Relaxed structures: C2H8Cl2N4O2Zn

In C2H8Cl2N4O2Zn, every O atom was replaced by S, Se or Te. Each began in the structure of C2H8Cl2N4O2Zn, and the atoms and the lattice relaxed within its symmetry.

C2H8Cl2N4O2Zn (P-1), relaxed in HSE06+D3 (VASP):
{"group": "P-1", "cell": {"a": 6.18, "b": 6.763, "c": 11.479, "alpha": 88.64, "beta": 77.81, "gamma": 67.25}, "sites": [["C", "2i", 0.0615, 0.0243, 0.3449], ["C", "2i", 0.1877, 0.1953, 0.9351], ["Cl", "2i", 0.2951, 0.3598, 0.5935], ["Cl", "2i", 0.427, 0.6413, 0.8414], ["H", "2i", 0.0043, 0.1694, 0.0996], ["H", "2i", 0.0056, 0.6719, 0.1894], ["H", "2i", 0.063, 0.3237, 0.3603], ["H", "2i", 0.1746, 0.6502, 0.0468], ["H", "2i", 0.2398, 0.0256, 0.5887], ["H", "2i", 0.2724, 0.7595, 0.571], ["H", "2i", 0.3185, 0.0457, 0.0756], ["H", "2i", 0.3308, 0.1298, 0.2835], ["N", "2i", 0.0117, 0.6838, 0.1013], ["N", "2i", 0.163, 0.168, 0.3328], ["N", "2i", 0.1682, 0.1274, 0.0448], ["N", "2i", 0.1692, 0.9129, 0.601], ["O", "2i", 0.1773, 0.8295, 0.306], ["O", "2i", 0.3951, 0.1461, 0.8667], ["Zn", "2i", 0.4772, 0.339, 0.746]]}

C2H8Cl2N4O2Zn (P-1), relaxed in rVV10 (our DFT code):
{"group": "P-1", "cell": {"a": 6.1, "b": 6.711, "c": 11.402, "alpha": 88.78, "beta": 78.36, "gamma": 67.86}, "sites": [["C", "2i", 0.0608, 0.022, 0.3453], ["C", "2i", 0.1864, 0.194, 0.9333], ["Cl", "2i", 0.292, 0.3656, 0.5844], ["Cl", "2i", 0.4269, 0.6433, 0.8432], ["H", "2i", 0.0021, 0.1741, 0.1013], ["H", "2i", 0.015, 0.6792, 0.1927], ["H", "2i", 0.0735, 0.3226, 0.3601], ["H", "2i", 0.1805, 0.6429, 0.0469], ["H", "2i", 0.2481, 0.0244, 0.584], ["H", "2i", 0.2745, 0.7546, 0.5705], ["H", "2i", 0.3217, 0.0459, 0.0768], ["H", "2i", 0.3383, 0.1255, 0.2788], ["N", "2i", 0.0159, 0.6772, 0.1031], ["N", "2i", 0.1681, 0.1264, 0.0449], ["N", "2i", 0.1706, 0.1647, 0.332], ["N", "2i", 0.1737, 0.9109, 0.5998], ["O", "2i", 0.1724, 0.8233, 0.307], ["O", "2i", 0.3967, 0.1385, 0.8626], ["Zn", "2i", 0.4739, 0.3412, 0.7419]]}

C2H8Cl2N4O2Zn (P-1), relaxed in r2SCAN+D3(BJ) (our DFT code):
{"group": "P-1", "cell": {"a": 6.14, "b": 6.713, "c": 11.312, "alpha": 88.81, "beta": 77.65, "gamma": 67.64}, "sites": [["C", "2i", 0.0646, 0.0207, 0.3454], ["C", "2i", 0.1894, 0.1946, 0.933], ["Cl", "2i", 0.2936, 0.3638, 0.5907], ["Cl", "2i", 0.4303, 0.6412, 0.8433], ["H", "2i", 0.0011, 0.6706, 0.1938], ["H", "2i", 0.0015, 0.1698, 0.0998], ["H", "2i", 0.0769, 0.319, 0.3587], ["H", "2i", 0.174, 0.6478, 0.0493], ["H", "2i", 0.2443, 0.0208, 0.5851], ["H", "2i", 0.2683, 0.7539, 0.5721], ["H", "2i", 0.3174, 0.0445, 0.0758], ["H", "2i", 0.3414, 0.1197, 0.2797], ["N", "2i", 0.0093, 0.6796, 0.1039], ["N", "2i", 0.1671, 0.1245, 0.0439], ["N", "2i", 0.169, 0.91, 0.6005], ["N", "2i", 0.1734, 0.1615, 0.3319], ["O", "2i", 0.1762, 0.8233, 0.3084], ["O", "2i", 0.3988, 0.1438, 0.8637], ["Zn", "2i", 0.4779, 0.3411, 0.7439]]}

C2H8Cl2N4S2Zn (P-1), relaxed in rVV10 (our DFT code):
{"group": "P-1", "cell": {"a": 6.634, "b": 7.029, "c": 11.894, "alpha": 80.13, "beta": 76.42, "gamma": 67.37}, "sites": [["C", "2i", 0.0113, 0.0726, 0.3586], ["C", "2i", 0.118, 0.1864, 0.9555], ["Cl", "2i", 0.3055, 0.3367, 0.5599], ["Cl", "2i", 0.3765, 0.5375, 0.8221], ["H", "2i", 0.0043, 0.6366, 0.6206], ["H", "2i", 0.0225, 0.2904, 0.1176], ["H", "2i", 0.1086, 0.7422, 0.1495], ["H", "2i", 0.209, 0.6197, 0.0188], ["H", "2i", 0.2589, 0.1917, 0.325], ["H", "2i", 0.2621, 0.0065, 0.5864], ["H", "2i", 0.3068, 0.1312, 0.0784], ["H", "2i", 0.3103, 0.7474, 0.5713], ["N", "2i", 0.0786, 0.7081, 0.076], ["N", "2i", 0.0922, 0.2254, 0.3445], ["N", "2i", 0.1517, 0.2065, 0.0581], ["N", "2i", 0.203, 0.8887, 0.5969], ["S", "2i", 0.1696, 0.8235, 0.3199], ["S", "2i", 0.3289, 0.0114, 0.8637], ["Zn", "2i", 0.4474, 0.2499, 0.7301]]}

C2H8Cl2N4S2Zn (P-1), relaxed in r2SCAN+D3(BJ) (our DFT code):
{"group": "P-1", "cell": {"a": 6.663, "b": 7.055, "c": 11.824, "alpha": 79.62, "beta": 75.69, "gamma": 66.94}, "sites": [["C", "2i", 0.0153, 0.0718, 0.3586], ["C", "2i", 0.1197, 0.1835, 0.9543], ["Cl", "2i", 0.3076, 0.3337, 0.5631], ["Cl", "2i", 0.3727, 0.5313, 0.8219], ["H", "2i", 0.002, 0.6411, 0.6194], ["H", "2i", 0.0201, 0.2896, 0.1154], ["H", "2i", 0.1025, 0.7462, 0.1505], ["H", "2i", 0.2049, 0.6246, 0.0202], ["H", "2i", 0.2573, 0.0037, 0.5897], ["H", "2i", 0.2605, 0.188, 0.3268], ["H", "2i", 0.3023, 0.1299, 0.0778], ["H", "2i", 0.3046, 0.7483, 0.5729], ["N", "2i", 0.0747, 0.712, 0.0774], ["N", "2i", 0.0953, 0.2221, 0.3464], ["N", "2i", 0.1497, 0.2043, 0.0569], ["N", "2i", 0.1981, 0.8888, 0.5979], ["S", "2i", 0.174, 0.8262, 0.3191], ["S", "2i", 0.332, 0.0113, 0.863], ["Zn", "2i", 0.4469, 0.25, 0.7303]]}

C2H8Cl2N4Se2Zn (P-1), relaxed in rVV10 (our DFT code):
{"group": "P-1", "cell": {"a": 7.036, "b": 7.247, "c": 11.94, "alpha": 80.39, "beta": 76.16, "gamma": 65.3}, "sites": [["C", "2i", 0.0078, 0.9274, 0.6362], ["C", "2i", 0.1185, 0.1833, 0.9604], ["Cl", "2i", 0.3109, 0.3201, 0.5557], ["Cl", "2i", 0.3417, 0.5276, 0.8195], ["H", "2i", 0.0311, 0.296, 0.1194], ["H", "2i", 0.0425, 0.6402, 0.6092], ["H", "2i", 0.1009, 0.748, 0.1417], ["H", "2i", 0.1958, 0.6214, 0.0122], ["H", "2i", 0.2177, 0.1876, 0.3478], ["H", "2i", 0.2612, 0.0091, 0.5943], ["H", "2i", 0.3043, 0.1334, 0.0789], ["H", "2i", 0.3248, 0.755, 0.5735], ["N", "2i", 0.0596, 0.2225, 0.3577], ["N", "2i", 0.0714, 0.7143, 0.069], ["N", "2i", 0.1541, 0.2072, 0.0601], ["N", "2i", 0.2124, 0.8925, 0.6001], ["Se", "2i", 0.1776, 0.8037, 0.3219], ["Se", "2i", 0.3379, 0.9844, 0.8604], ["Zn", "2i", 0.4477, 0.2355, 0.727]]}

C2H8Cl2N4Se2Zn (P-1), relaxed in r2SCAN+D3(BJ) (our DFT code):
{"group": "P-1", "cell": {"a": 7.053, "b": 7.256, "c": 11.896, "alpha": 80.09, "beta": 75.45, "gamma": 65.02}, "sites": [["C", "2i", 0.0014, 0.0722, 0.3634], ["C", "2i", 0.1226, 0.1782, 0.959], ["Cl", "2i", 0.3139, 0.3149, 0.5584], ["Cl", "2i", 0.3333, 0.5242, 0.8186], ["H", "2i", 0.0316, 0.2909, 0.1174], ["H", "2i", 0.0328, 0.6447, 0.6078], ["H", "2i", 0.0933, 0.7514, 0.1427], ["H", "2i", 0.1892, 0.627, 0.0132], ["H", "2i", 0.2261, 0.1834, 0.349], ["H", "2i", 0.2529, 0.0038, 0.5978], ["H", "2i", 0.3027, 0.1272, 0.0781], ["H", "2i", 0.3129, 0.7536, 0.5747], ["N", "2i", 0.0654, 0.7189, 0.0702], ["N", "2i", 0.069, 0.2194, 0.359], ["N", "2i", 0.1549, 0.2011, 0.059], ["N", "2i", 0.2026, 0.891, 0.6008], ["Se", "2i", 0.1841, 0.8084, 0.3195], ["Se", "2i", 0.3424, 0.9852, 0.8591], ["Zn", "2i", 0.4436, 0.2379, 0.7264]]}

C2H8Cl2N4Te2Zn (P-1), relaxed in rVV10 (our DFT code):
{"group": "P-1", "cell": {"a": 7.428, "b": 7.474, "c": 12.37, "alpha": 76.41, "beta": 81.23, "gamma": 63.37}, "sites": [["C", "2i", 0.0792, 0.9765, 0.3706], ["C", "2i", 0.1859, 0.1162, 0.9681], ["Cl", "2i", 0.2974, 0.316, 0.5543], ["Cl", "2i", 0.4807, 0.6968, 0.1883], ["H", "2i", 0.0031, 0.2588, 0.5926], ["H", "2i", 0.1344, 0.3, 0.0793], ["H", "2i", 0.1939, 0.1827, 0.3591], ["H", "2i", 0.2459, 0.6709, 0.4336], ["H", "2i", 0.2616, 0.8991, 0.8738], ["H", "2i", 0.3031, 0.0397, 0.1205], ["H", "2i", 0.3643, 0.9302, 0.4023], ["H", "2i", 0.3899, 0.8162, 0.9985], ["N", "2i", 0.1119, 0.7829, 0.404], ["N", "2i", 0.21, 0.1552, 0.0626], ["N", "2i", 0.2261, 0.0326, 0.3718], ["N", "2i", 0.2925, 0.932, 0.9429], ["Te", "2i", 0.0435, 0.6578, 0.1411], ["Te", "2i", 0.2136, 0.8093, 0.6844], ["Zn", "2i", 0.22, 0.443, 0.7213]]}

C2H8Cl2N4Te2Zn (P-1), relaxed in r2SCAN+D3(BJ) (our DFT code):
{"group": "P-1", "cell": {"a": 7.441, "b": 7.517, "c": 12.337, "alpha": 75.53, "beta": 81.08, "gamma": 63.2}, "sites": [["C", "2i", 0.076, 0.9862, 0.3699], ["C", "2i", 0.1778, 0.122, 0.9665], ["Cl", "2i", 0.2922, 0.3213, 0.5559], ["Cl", "2i", 0.4822, 0.7092, 0.1898], ["H", "2i", 0.0017, 0.2488, 0.5961], ["H", "2i", 0.1255, 0.3006, 0.0774], ["H", "2i", 0.189, 0.1897, 0.3594], ["H", "2i", 0.244, 0.6835, 0.4317], ["H", "2i", 0.2551, 0.9085, 0.8734], ["H", "2i", 0.2941, 0.0432, 0.1187], ["H", "2i", 0.3578, 0.9387, 0.4027], ["H", "2i", 0.3799, 0.8251, 0.9987], ["N", "2i", 0.1099, 0.7939, 0.4029], ["N", "2i", 0.2009, 0.1584, 0.0609], ["N", "2i", 0.221, 0.0413, 0.3723], ["N", "2i", 0.2836, 0.9399, 0.9426], ["Te", "2i", 0.0434, 0.6508, 0.1442], ["Te", "2i", 0.212, 0.8019, 0.686], ["Zn", "2i", 0.2252, 0.4378, 0.7198]]}
